Relaxed structures: HfWN2

The W and Hf atoms of HfWN2 were arranged in different patterns on the sites that they share. All patterns used one cell of 16 atoms with 8 of these sites, and the atoms and the lattice relaxed.

HfWN2 (P-6m2), P-6m2 order with 25% unlike pairs, relaxed in PBE (Quantum ESPRESSO):
{"group": "P-6m2", "cell": {"a": 2.946, "c": 5.917}, "sites": [["Hf", "1d", "1/3", "2/3", 0.5], ["N", "2g", 0, 0, 0.2256], ["W", "1c", "1/3", "2/3", 0]]}

HfWN2 (P-6m2), P-6m2 order with 62% unlike pairs, relaxed in PBE (Quantum ESPRESSO):
{"group": "P-6m2", "cell": {"a": 5.918, "c": 5.836}, "sites": [["Hf", "1e", "2/3", "1/3", 0], ["Hf", "3k", 0.1691, 0.3383, 0.5], ["N", "2g", 0, 0, 0.2276], ["N", "6n", 0.0033, 0.5016, 0.2407], ["W", "1f", "2/3", "1/3", 0.5], ["W", "3j", 0.1646, 0.3291, 0]]}

HfWN2 (Pmm2), relaxed in PBE (Quantum ESPRESSO):
{"group": "Pmm2", "cell": {"a": 2.897, "b": 2.963, "c": 5.146}, "sites": [["Hf", "1a", 0, 0, 0.1661], ["N", "1c", 0.5, 0, 0.8254], ["N", "1d", 0.5, 0.5, 0.3457], ["W", "1b", 0, 0.5, 0.6627]]}
